Computed properties of KAg3ZrSe4 (P-43m)

The starting structure is a calculated one from the Open Quantum Materials Database.

Structure relaxed by HSE06 in our DFT code. Also run on that structure: LAK (VASP). Relaxed separately: r2SCAN (our DFT code) and the machine-learned potential PET-OMat-S.

Computing times, on virtual CPUs of a shared AMD EPYC server
Method | k-points | One run
HSE06 (our DFT code) | 4×4×4 | 55 s on 4 CPUs
r2SCAN (our DFT code) | 4×4×4 | 32 s on 1 CPU
LAK (VASP) | 4×4×4 | not given
TASK (GPAW) | 4×4×4 | not given
HISS (our DFT code) | 3×3×3 | 54 s on 2 CPUs
PET-OMat-S | n/a | under 1 s on 1 CPU
One run is the wall time to compute the 9-atom cell from scratch, at fixed geometry with those k-points, plus any analysis of its bands, orbitals and charges, which differs between methods. Semilocal runs correct the energies, forces and stresses of HISS (our DFT code) for a coarse k-mesh, and a single run's time leaves them out.

data_KAg3ZrSe4
_symmetry_space_group_name_H-M 'P-43m'
_symmetry_Int_Tables_number 215
_cell_length_a 6.523
_cell_length_b 6.523
_cell_length_c 6.523
_cell_angle_alpha 90
_cell_angle_beta 90
_cell_angle_gamma 90
loop_
_atom_site_label
_atom_site_fract_x
_atom_site_fract_y
_atom_site_fract_z
K1 0 0 0
Se1 0.2763 0.2763 0.2763
Zr1 0.5 0.5 0.5
Ag1 0 0.5 0.5

K has 4 Se at 3.12 Å.

At 0 K, HSE06 finds no imaginary vibration at the zone centre, though local-orbital LDA in the program CP2K finds almost no stiffness against one strain.

Property | Method and value
Band gap (eV) | HSE06 gives 2.10, r2SCAN gives 1.53, LAK gives 1.63
Formation energy (eV/atom) | HSE06 gives −0.894, r2SCAN gives −0.856, PET-OMat-S gives −0.763
Volume per atom (Å³) | HSE06 gives 30.84, r2SCAN gives 30.35, PET-OMat-S gives 30.97
Bulk modulus (GPa) | PET-OMat-S gives 28
Harmonic-mean electron mass (m_e) | r2SCAN gives 0.299, LAK gives 0.325
Harmonic-mean hole mass (m_e) | r2SCAN gives 0.72, LAK gives 0.74
Shear modulus (GPa) | PET-OMat-S gives 4
Highest TO phonon at Γ (cm⁻¹) | HSE06 gives 283, r2SCAN gives 283, PET-OMat-S gives 273

In HSE06 the gap is indirect. All-electron LDA in the program Elk disagrees on the band gap, giving 0.89 eV. Local-orbital LDA in the program CP2K disagrees on the volume per atom, giving 27.89 Å³.